Relaxed structures: Ba2Zn2PAsO

In Ba2Zn2PAsO, one Zn atom in 8 (site 2 of 2) was replaced by Cu or Hg. All runs used one cell of 28 atoms, in which the atoms and the lattice relaxed.

Cu substituting for Zn (site 2 of 2) in Ba2Zn2PAsO (Cm), 1 in 8, relaxed in r2SCAN (VASP):
28
Lattice="0 -7.9867 0 3.9893 -3.9933 -6.3025 8.3004 -3.9933 6.3906" pbc="T T T"
O 3.395 -9.987 -4.485
O 3.395 -5.987 -4.485
Zn 5.464 -9.989 -4.022
Zn 5.464 -5.984 -4.022
As 6.1 -11.98 -2.681
Ba 2.83 -7.987 -2.651
As 6.136 -7.987 -2.724
Ba 2.866 -3.993 -2.59
Ba 0.005 -7.987 0.002
Ba 12.268 -11.98 0.091
Ba 6.152 -9.915 0.15
P 9.055 -7.987 0.098
Ba 6.152 -6.058 0.15
P 8.99 -11.98 0.236
P 2.784 -5.965 0.171
P 2.784 -2.022 0.171
Zn 3.431 -7.987 1.283
Zn 3.523 -3.993 1.318
Zn 9.669 -9.968 1.353
Zn 9.669 -6.006 1.353
O 5.339 -7.987 1.787
O 5.549 -3.993 1.847
Cu 8.243 -7.987 2.245
Zn 7.635 -11.98 2.317
As 8.28 -9.969 3.604
As 8.28 -6.004 3.604
Ba 4.989 -9.928 3.666
Ba 4.989 -6.045 3.666

Cu substituting for Zn (site 2 of 2) in Ba2Zn2PAsO (Cm), 1 in 8, relaxed in PBEsol (VASP):
28
Lattice="0 -7.9069 0 3.9396 -3.9534 -6.2251 8.1956 -3.9534 6.3112" pbc="T T T"
Ba 3.945 -11.86 -6.218
O 3.353 -9.889 -4.429
O 3.353 -5.925 -4.429
Zn 5.413 -9.891 -3.976
Zn 5.413 -5.922 -3.976
As 6.074 -7.907 -2.663
As 6.043 -11.86 -2.62
Ba 2.796 -7.907 -2.621
Ba 2.825 -3.953 -2.572
Ba 12.118 -11.86 0.101
Ba 6.075 -9.821 0.149
P 8.919 -7.907 0.07
Ba 6.075 -5.992 0.149
P 2.745 -5.909 0.134
P 2.745 -1.998 0.134
P 8.866 -11.86 0.2
Zn 9.529 -9.867 1.333
Zn 3.386 -7.907 1.274
Zn 9.529 -5.947 1.333
Zn 3.463 -3.953 1.301
O 5.302 -7.907 1.773
O 5.481 -3.953 1.827
Cu 8.089 -7.907 2.211
Zn 7.553 -11.86 2.289
As 8.184 -9.864 3.589
Ba 4.931 -9.833 3.622
Ba 4.931 -5.981 3.622
As 8.184 -5.949 3.589

Hg substituting for Zn (site 2 of 2) in Ba2Zn2PAsO (Cm), 1 in 8, relaxed in r2SCAN (VASP):
28
Lattice="0 -8.1882 0 4.0159 -4.0941 -6.2787 8.264 -4.0941 6.3084" pbc="T T T"
Ba 4.072 -12.282 -6.183
O 3.428 -10.204 -4.47
O 3.428 -6.172 -4.47
Zn 5.495 -10.217 -3.983
Zn 5.495 -6.16 -3.983
As 6.093 -12.282 -2.734
Ba 2.868 -8.188 -2.651
As 6.17 -8.188 -2.735
Ba 2.851 -4.094 -2.613
Ba 6.111 -10.2 0.035
Ba 6.111 -6.177 0.035
Ba 0.015 -4.094 -0.015
P 9.107 -8.188 0.089
P 8.986 -12.282 0.15
P 2.81 -6.115 0.158
P 2.81 -2.073 0.158
Zn 9.717 -14.306 1.222
Zn 9.717 -10.259 1.222
Zn 3.434 -8.188 1.23
Zn 3.521 -4.094 1.253
O 5.361 -8.188 1.733
O 5.544 -4.094 1.765
Zn 7.588 -12.282 2.221
Hg 7.808 -8.188 2.435
As 8.297 -10.408 3.634
Ba 4.952 -10.215 3.613
Ba 4.952 -6.161 3.613
As 8.297 -5.968 3.634

Hg substituting for Zn (site 2 of 2) in Ba2Zn2PAsO (Cm), 1 in 8, relaxed in PBEsol (VASP):
28
Lattice="0 -8.1085 0 3.965 -4.0542 -6.1885 8.1699 -4.0542 6.2245" pbc="T T T"
Ba 4.016 -12.163 -6.079
O 3.384 -10.104 -4.4
O 3.384 -6.113 -4.4
Zn 5.438 -10.117 -3.928
Zn 5.438 -6.1 -3.928
As 6.036 -12.163 -2.663
As 6.114 -8.108 -2.664
Ba 2.84 -8.108 -2.61
Ba 2.814 -4.054 -2.574
Ba 6.038 -10.103 0.041
Ba 6.038 -6.113 0.041
Ba 0.011 -4.054 -0.012
P 8.868 -12.163 0.11
P 8.988 -8.108 0.057
P 2.768 -6.057 0.122
P 2.768 -2.052 0.122
Zn 9.576 -14.164 1.217
Zn 9.576 -10.161 1.217
Zn 3.38 -8.108 1.22
Zn 3.465 -4.054 1.236
O 5.312 -8.108 1.713
O 5.48 -4.054 1.746
Zn 7.516 -12.163 2.187
Hg 7.716 -8.108 2.389
As 8.218 -10.307 3.617
Ba 4.901 -10.122 3.567
Ba 4.901 -6.095 3.567
As 8.218 -5.91 3.617
